Relaxed structures: SnCd3STe3

Biaxial strain was applied to SnCd3STe3 in the (11-20) plane. Positive strain is tensile. Indices refer to the conventional cell of the ordered crystal (P3m1). The atoms and the rest of the lattice relaxed, so that the only stress is the imposed one.

SnCd3STe3 (P3m1), -1.6% biaxial strain in the (11-20) plane, relaxed in HSE06 (VASP):
{"group": "Cm", "cell": {"a": 8.047, "b": 4.8, "c": 13.883, "beta": 90.0}, "sites": [["Cd", "2a", 0.1668, 0.5, 0.4857], ["Cd", "2a", 0.167, 0.5, 0.021], ["Cd", "2a", 0.4968, 0.5, 0.7513], ["S", "2a", 0.1653, 0.5, 0.2049], ["Sn", "2a", 0.0022, 0, 0.2127], ["Te", "2a", 0.0045, 0, 0.4271], ["Te", "2a", 0.0048, 0, 0.9566], ["Te", "2a", 0.1593, 0.5, 0.6907]]}

SnCd3STe3 (P3m1), -1.6% biaxial strain in the (11-20) plane, relaxed in PBEsol (VASP):
{"group": "Cm", "cell": {"a": 7.97, "b": 4.76, "c": 13.673, "beta": 90.0}, "sites": [["Cd", "2a", 0.1672, 0.5, 0.4847], ["Cd", "2a", 0.1674, 0.5, 0.0209], ["Cd", "2a", 0.4955, 0.5, 0.7508], ["S", "2a", 0.1653, 0.5, 0.207], ["Sn", "2a", 0.003, 0, 0.211], ["Te", "2a", 0.0052, 0, 0.4272], ["Te", "2a", 0.0055, 0, 0.9574], ["Te", "2a", 0.1577, 0.5, 0.691]]}

SnCd3STe3 (P3m1), -1.6% biaxial strain in the (11-20) plane, relaxed in r2SCAN (VASP):
{"group": "Cm", "cell": {"a": 8.042, "b": 4.802, "c": 13.873, "beta": 90.0}, "sites": [["Cd", "2a", 0.167, 0.5, 0.0212], ["Cd", "2a", 0.1671, 0.5, 0.4854], ["Cd", "2a", 0.4964, 0.5, 0.751], ["S", "2a", 0.1651, 0.5, 0.2058], ["Sn", "2a", 0.0024, 0, 0.2128], ["Te", "2a", 0.0049, 0, 0.9562], ["Te", "2a", 0.0051, 0, 0.4271], ["Te", "2a", 0.1587, 0.5, 0.6905]]}

SnCd3STe3 (P3m1), -1.6% biaxial strain in the (11-20) plane, relaxed in MS0 (VASP):
{"group": "Cm", "cell": {"a": 8.02, "b": 4.788, "c": 13.784, "beta": 90.0}, "sites": [["Cd", "2a", 0.0023, 0, 0.7512], ["Cd", "2a", 0.1648, 0.5, 0.0201], ["Cd", "2a", 0.1656, 0.5, 0.4859], ["S", "2a", 0.1628, 0.5, 0.2057], ["Sn", "2a", 0.5, 0.5, 0.2117], ["Te", "2a", 0.0033, 0, 0.9571], ["Te", "2a", 0.0038, 0, 0.4272], ["Te", "2a", 0.1641, 0.5, 0.6911]]}

SnCd3STe3 (P3m1), -0.8% biaxial strain in the (11-20) plane, relaxed in HSE06 (VASP):
{"group": "Cm", "cell": {"a": 8.112, "b": 4.76, "c": 13.995, "beta": 90.0}, "sites": [["Cd", "2a", 0.1666, 0.5, 0.4865], ["Cd", "2a", 0.1668, 0.5, 0.0211], ["Cd", "2a", 0.4987, 0.5, 0.752], ["S", "2a", 0.166, 0.5, 0.2038], ["Sn", "2a", 0.0011, 0, 0.2131], ["Te", "2a", 0.002, 0, 0.4267], ["Te", "2a", 0.0022, 0, 0.9563], ["Te", "2a", 0.1633, 0.5, 0.6905]]}

SnCd3STe3 (P3m1), -0.8% biaxial strain in the (11-20) plane, relaxed in PBEsol (VASP):
{"group": "Cm", "cell": {"a": 8.034, "b": 4.719, "c": 13.785, "beta": 90.0}, "sites": [["Cd", "2a", 0.1666, 0.5, 0.4855], ["Cd", "2a", 0.1669, 0.5, 0.0212], ["Cd", "2a", 0.4979, 0.5, 0.7517], ["S", "2a", 0.1662, 0.5, 0.206], ["Sn", "2a", 0.0017, 0, 0.2112], ["Te", "2a", 0.0023, 0, 0.4265], ["Te", "2a", 0.0026, 0, 0.9573], ["Te", "2a", 0.1624, 0.5, 0.6906]]}

SnCd3STe3 (P3m1), -0.8% biaxial strain in the (11-20) plane, relaxed in r2SCAN (VASP):
{"group": "Cm", "cell": {"a": 8.107, "b": 4.759, "c": 13.986, "beta": 90.0}, "sites": [["Cd", "2a", 0.1666, 0.5, 0.0214], ["Cd", "2a", 0.1667, 0.5, 0.4862], ["Cd", "2a", 0.4989, 0.5, 0.7518], ["S", "2a", 0.1657, 0.5, 0.2047], ["Sn", "2a", 0.0009, 0, 0.2132], ["Te", "2a", 0.0022, 0, 0.956], ["Te", "2a", 0.0023, 0, 0.4266], ["Te", "2a", 0.1634, 0.5, 0.6902]]}

SnCd3STe3 (P3m1), -0.8% biaxial strain in the (11-20) plane, relaxed in MS0 (VASP):
{"group": "Cm", "cell": {"a": 8.085, "b": 4.75, "c": 13.896, "beta": 90.0}, "sites": [["Cd", "2a", 0.0024, 0, 0.7519], ["Cd", "2a", 0.1659, 0.5, 0.0202], ["Cd", "2a", 0.1659, 0.5, 0.4865], ["S", "2a", 0.1637, 0.5, 0.2046], ["Sn", "2a", 0.4989, 0.5, 0.2122], ["Te", "2a", 0.0017, 0, 0.4269], ["Te", "2a", 0.0019, 0, 0.9569], ["Te", "2a", 0.1664, 0.5, 0.6908]]}

SnCd3STe3 (P3m1), +0.8% biaxial strain in the (11-20) plane, relaxed in HSE06 (VASP):
{"group": "Cm", "cell": {"a": 8.243, "b": 4.683, "c": 14.221, "beta": 90.0}, "sites": [["Cd", "2a", 0.333, 0, 0.5117], ["Cd", "2a", 0.3334, 0, 0.979], ["Cd", "2a", 0.4991, 0.5, 0.2467], ["S", "2a", 0.3327, 0, 0.7988], ["Sn", "2a", 0.0009, 0, 0.786], ["Te", "2a", 0.0017, 0, 0.5737], ["Te", "2a", 0.0021, 0, 0.0443], ["Te", "2a", 0.3305, 0, 0.3098]]}

SnCd3STe3 (P3m1), +0.8% biaxial strain in the (11-20) plane, relaxed in PBEsol (VASP):
{"group": "Cm", "cell": {"a": 8.164, "b": 4.637, "c": 14.007, "beta": 90.0}, "sites": [["Cd", "2a", 0.3331, 0, 0.5129], ["Cd", "2a", 0.3332, 0, 0.9785], ["Cd", "2a", 0.4991, 0.5, 0.2468], ["S", "2a", 0.3324, 0, 0.7963], ["Sn", "2a", 0.001, 0, 0.788], ["Te", "2a", 0.002, 0, 0.5743], ["Te", "2a", 0.0021, 0, 0.0433], ["Te", "2a", 0.3304, 0, 0.3099]]}

SnCd3STe3 (P3m1), +0.8% biaxial strain in the (11-20) plane, relaxed in r2SCAN (VASP):
{"group": "Cm", "cell": {"a": 8.238, "b": 4.679, "c": 14.212, "beta": 90.0}, "sites": [["Cd", "2a", 0.3332, 0, 0.512], ["Cd", "2a", 0.3335, 0, 0.9787], ["Cd", "2a", 0.499, 0.5, 0.2469], ["S", "2a", 0.3325, 0, 0.7979], ["Sn", "2a", 0.0008, 0, 0.7858], ["Te", "2a", 0.0019, 0, 0.5738], ["Te", "2a", 0.0022, 0, 0.0447], ["Te", "2a", 0.3303, 0, 0.3101]]}

SnCd3STe3 (P3m1), +0.8% biaxial strain in the (11-20) plane, relaxed in MS0 (VASP):
{"group": "Cm", "cell": {"a": 8.215, "b": 4.67, "c": 14.12, "beta": 90.0}, "sites": [["Cd", "2a", 0.0004, 0, 0.2464], ["Cd", "2a", 0.333, 0, 0.9792], ["Cd", "2a", 0.3349, 0, 0.5119], ["S", "2a", 0.3302, 0, 0.7975], ["Sn", "2a", 0.4983, 0.5, 0.788], ["Te", "2a", 0.0017, 0, 0.0434], ["Te", "2a", 0.0031, 0, 0.5741], ["Te", "2a", 0.3318, 0, 0.3094]]}

SnCd3STe3 (P3m1), +1.6% biaxial strain in the (11-20) plane, relaxed in HSE06 (VASP):
{"group": "Cm", "cell": {"a": 8.308, "b": 4.648, "c": 14.334, "beta": 90.0}, "sites": [["Cd", "2a", 0.3325, 0, 0.5108], ["Cd", "2a", 0.3336, 0, 0.9793], ["Cd", "2a", 0.4985, 0.5, 0.2461], ["S", "2a", 0.332, 0, 0.8003], ["Sn", "2a", 0.0016, 0, 0.7853], ["Te", "2a", 0.003, 0, 0.5735], ["Te", "2a", 0.0041, 0, 0.0448], ["Te", "2a", 0.3281, 0, 0.3098]]}

SnCd3STe3 (P3m1), +1.6% biaxial strain in the (11-20) plane, relaxed in PBEsol (VASP):
{"group": "Cm", "cell": {"a": 8.229, "b": 4.599, "c": 14.118, "beta": 90.0}, "sites": [["Cd", "2a", 0.333, 0, 0.5121], ["Cd", "2a", 0.3332, 0, 0.9786], ["Cd", "2a", 0.4985, 0.5, 0.2462], ["S", "2a", 0.3313, 0, 0.7976], ["Sn", "2a", 0.0017, 0, 0.7874], ["Te", "2a", 0.0038, 0, 0.5744], ["Te", "2a", 0.0041, 0, 0.0437], ["Te", "2a", 0.3278, 0, 0.3101]]}

SnCd3STe3 (P3m1), +1.6% biaxial strain in the (11-20) plane, relaxed in r2SCAN (VASP):
{"group": "Cm", "cell": {"a": 8.303, "b": 4.642, "c": 14.324, "beta": 90.0}, "sites": [["Cd", "2a", 0.3328, 0, 0.5111], ["Cd", "2a", 0.3336, 0, 0.9789], ["Cd", "2a", 0.4982, 0.5, 0.2463], ["S", "2a", 0.3317, 0, 0.7994], ["Sn", "2a", 0.0016, 0, 0.7852], ["Te", "2a", 0.0035, 0, 0.5738], ["Te", "2a", 0.0043, 0, 0.0452], ["Te", "2a", 0.3276, 0, 0.3103]]}

SnCd3STe3 (P3m1), +1.6% biaxial strain in the (11-20) plane, relaxed in MS0 (VASP):
{"group": "Cm", "cell": {"a": 8.28, "b": 4.637, "c": 14.232, "beta": 90.0}, "sites": [["Cd", "2a", 0.0005, 0, 0.246], ["Cd", "2a", 0.333, 0, 0.5109], ["Cd", "2a", 0.3346, 0, 0.9798], ["S", "2a", 0.3288, 0, 0.7992], ["Sn", "2a", 0.4982, 0.5, 0.7868], ["Te", "2a", 0.0032, 0, 0.5737], ["Te", "2a", 0.0049, 0, 0.0441], ["Te", "2a", 0.3301, 0, 0.3095]]}

SnCd3STe3 (P3m1), +1.6% biaxial strain in the (11-20) plane, other dimensions held, relaxed in HSE06 (VASP):
{"group": "Cm", "cell": {"a": 8.308, "b": 4.721, "c": 14.334, "beta": 90.0}, "sites": [["Cd", "2a", 0.3329, 0, 0.511], ["Cd", "2a", 0.3336, 0, 0.9798], ["Cd", "2a", 0.4992, 0.5, 0.2465], ["S", "2a", 0.3327, 0, 0.8007], ["Sn", "2a", 0.0007, 0, 0.7852], ["Te", "2a", 0.0014, 0, 0.5728], ["Te", "2a", 0.0021, 0, 0.0446], ["Te", "2a", 0.3307, 0, 0.3094]]}

SnCd3STe3 (P3m1), +1.6% biaxial strain in the (11-20) plane, other dimensions held, relaxed in PBEsol (VASP):
{"group": "Cm", "cell": {"a": 8.229, "b": 4.676, "c": 14.118, "beta": 90.0}, "sites": [["Cd", "2a", 0.3331, 0, 0.5122], ["Cd", "2a", 0.3334, 0, 0.9793], ["Cd", "2a", 0.4991, 0.5, 0.2467], ["S", "2a", 0.3325, 0, 0.7982], ["Sn", "2a", 0.0009, 0, 0.7872], ["Te", "2a", 0.0017, 0, 0.5735], ["Te", "2a", 0.0021, 0, 0.0435], ["Te", "2a", 0.3305, 0, 0.3095]]}

SnCd3STe3 (P3m1), +1.6% biaxial strain in the (11-20) plane, other dimensions held, relaxed in r2SCAN (VASP):
{"group": "Cm", "cell": {"a": 8.303, "b": 4.718, "c": 14.324, "beta": 90.0}, "sites": [["Cd", "2a", 0.3332, 0, 0.5112], ["Cd", "2a", 0.3337, 0, 0.9795], ["Cd", "2a", 0.4989, 0.5, 0.2466], ["S", "2a", 0.3326, 0, 0.7999], ["Sn", "2a", 0.0007, 0, 0.7852], ["Te", "2a", 0.0017, 0, 0.573], ["Te", "2a", 0.0022, 0, 0.0449], ["Te", "2a", 0.3304, 0, 0.3097]]}

SnCd3STe3 (P3m1), +1.6% biaxial strain in the (11-20) plane, other dimensions held, relaxed in MS0 (VASP):
{"group": "Cm", "cell": {"a": 8.28, "b": 4.705, "c": 14.232, "beta": 90.0}, "sites": [["Cd", "2a", 0.3326, 0, 0.5109], ["Cd", "2a", 0.3359, 0, 0.9808], ["Cd", "2a", 0.4998, 0.5, 0.2464], ["S", "2a", 0.3305, 0, 0.8], ["Sn", "2a", 0.4982, 0.5, 0.7861], ["Te", "2a", 0.0011, 0, 0.5726], ["Te", "2a", 0.0041, 0, 0.0441], ["Te", "2a", 0.3313, 0, 0.3091]]}
